Computed properties of Mg2Hg4Se3Te3 (P3m1)

This crystal was modelled from Mg2Zn4Se3Te3 (P3m1; itself made from ZnTe by substitution) by replacing Zn by Hg.

The geometry is from PBEsol (GPAW, 550 eV cutoff) under symmetry constraints. Values from the machine-learned potential MACE-MPA-0+D3(BJ) and RPBE+D3 (VASP) follow a separate relaxation.

Computing times, on virtual CPUs of a shared server
Method | k-points | One run
PBEsol (GPAW) | 7×7×1 | 3 min on 2 CPUs
RPBE+D3 (VASP) | 7×7×1 | not given
r2SCAN (VASP) | 7×7×1 | not given
HSE03 (VASP) | 4×4×1 | not given
MACE-MPA-0+D3(BJ) | n/a | under 1 s on 1 CPU
One run is the wall time to compute the 12-atom cell from scratch, at fixed geometry with those k-points, plus any analysis of its bands, orbitals and charges, which differs between methods.

The crystal is trigonal (P3m1). Its primitive cell in extended XYZ format, in Å:
12
Lattice="2.2255 3.8547 0 -4.451 0 0 0 0 21.7239" pbc="T T T"
Mg 0 2.57 21.491
Mg -2.225 1.285 18.293
Hg -2.225 1.285 3.638
Hg 0 2.57 7.109
Hg -2.225 1.285 10.991
Hg 0 2.57 14.478
Se -2.225 1.285 6.299
Se -2.225 1.285 13.654
Se -2.225 1.285 20.863
Te 0 2.57 2.577
Te 0 2.57 9.937
Te 0 2.57 17.307

Property | PBEsol | MACE-MPA-0+D3(BJ) | RPBE+D3
Formation energy (eV/atom) | −0.448 | −0.416 | −0.322
Volume per atom (Å³) | 31.06 | 31.48 | 32.01
Bulk modulus (GPa) | n/a | 41 | n/a

It has no band gap in PBEsol.

At 0 K, MACE-MPA-0+D3(BJ) finds no imaginary vibration in a supercell of 48 atoms.